Relaxed structures: SrGa2B2O7

The amount of Ge in SrGa2B2O7 was varied, by putting it in place of one Ga atom in cells of 48 and 24 atoms. In each cell the atoms and the lattice relaxed.

Ge substituting for Ga in SrGa2B2O7 (R32), 12.5% Ge, spin-polarized, relaxed in r2SCAN:
{"group": "R3", "cell": {"a": 9.872, "c": 25.096}, "sites": [["B", "3a", 0, 0, 0.2395], ["B", "3a", 0, 0, 0.7675], ["B", "9b", 0.0009, 0.5, 0.2319], ["B", "9b", 0.1621, 0.8252, 0.0999], ["Ga", "3a", 0, 0, 0.9275], ["Ga", "9b", 0.1652, 0.3408, 0.402], ["Ga", "9b", 0.1684, 0.3386, 0.2637], ["Ge", "3a", 0, 0, 0.0694], ["O", "3a", 0, 0, 0.9984], ["O", "9b", 0.0162, 0.1464, 0.2371], ["O", "9b", 0.0176, 0.2055, 0.5603], ["O", "9b", 0.019, 0.7059, 0.5649], ["O", "9b", 0.036, 0.6769, 0.1022], ["O", "9b", 0.0504, 0.1873, 0.1088], ["O", "9b", 0.1445, 0.011, 0.7697], ["O", "9b", 0.1509, 0.4615, 0.0961], ["O", "9b", 0.1811, 0.3642, 0.3328], ["O", "9b", 0.1855, 0.4803, 0.563], ["Sr", "3a", 0, 0, 0.4958], ["Sr", "9b", 0.1677, 0.8288, 0.8349]]}

Ge substituting for Ga in SrGa2B2O7 (R32), 12.5% Ge, spin-polarized, relaxed in PBEsol:
{"group": "R3", "cell": {"a": 9.87, "c": 25.047}, "sites": [["B", "3a", 0, 0, 0.2323], ["B", "3a", 0, 0, 0.7616], ["B", "9b", 0.0026, 0.5052, 0.234], ["B", "9b", 0.1667, 0.8313, 0.1018], ["Ga", "3a", 0, 0, 0.9245], ["Ga", "9b", 0.0039, 0.4997, 0.0699], ["Ga", "9b", 0.0058, 0.4993, 0.9314], ["Ge", "3a", 0, 0, 0.0668], ["O", "3a", 0, 0, 0.9956], ["O", "9b", 0.0134, 0.1459, 0.2298], ["O", "9b", 0.0138, 0.7016, 0.5656], ["O", "9b", 0.0217, 0.2021, 0.57], ["O", "9b", 0.0329, 0.5088, 0.0008], ["O", "9b", 0.0366, 0.6845, 0.1018], ["O", "9b", 0.0387, 0.1863, 0.1045], ["O", "9b", 0.1456, 0.0128, 0.7639], ["O", "9b", 0.1478, 0.4627, 0.1065], ["O", "9b", 0.1886, 0.0447, 0.8922], ["Sr", "3a", 0, 0, 0.5042], ["Sr", "9b", 0.0023, 0.5033, 0.4993]]}

Ge substituting for Ga in SrGa2B2O7 (R32), 25% Ge, spin-polarized, relaxed in r2SCAN:
24
Lattice="2.4687 4.276 0 -2.4687 4.276 0 -2.4687 -1.4253 16.918" pbc="T T T"
O -1.611 2.504 1.534
O 0.505 4.419 1.534
O -1.363 5.905 1.534
B 0 5.701 1.581
Ge 0 2.851 2.524
O 0 2.851 4.306
Ga 0 2.851 6.094
B -2.469 4.276 6.84
O -1.646 3.178 6.9
O 1.107 4.112 6.9
O -1.93 5.538 6.9
Sr -2.469 1.425 8.519
O -1.647 -0.327 10.141
O -1.362 3.013 10.141
O -1.929 5.866 10.141
B 0 2.851 10.204
Ga -2.469 4.276 10.935
O -2.469 4.276 12.68
Ga -2.469 4.276 14.423
O -1.649 0.325 15.218
B -2.469 1.425 15.155
O -1.926 2.686 15.218
O -1.363 5.541 15.218
Sr 0 2.851 16.833

Ge substituting for Ga in SrGa2B2O7 (R32), 25% Ge, spin-polarized, relaxed in PBEsol:
24
Lattice="2.4695 4.2773 0 -2.4695 4.2773 0 -2.4695 -1.4258 16.879" pbc="T T T"
O -1.635 2.527 1.528
O 0.536 4.429 1.528
O -1.371 5.876 1.528
B 0 5.703 1.574
Ge 0 2.852 2.51
O 0 2.852 4.295
Ga 0 2.852 6.088
B -2.47 4.277 6.831
O -1.658 3.165 6.891
O 1.101 4.131 6.891
O -1.912 5.536 6.891
Sr -2.47 1.426 8.5
O -1.658 -0.314 10.111
O -1.369 2.999 10.111
O -1.913 5.87 10.111
B 0 2.852 10.175
Ga -2.47 4.277 10.903
O -2.47 4.277 12.649
Ga -2.47 4.277 14.394
B -2.47 1.426 15.124
O -1.659 0.313 15.188
O -1.912 2.684 15.188
O -1.369 5.557 15.188
Sr 0 2.852 16.79
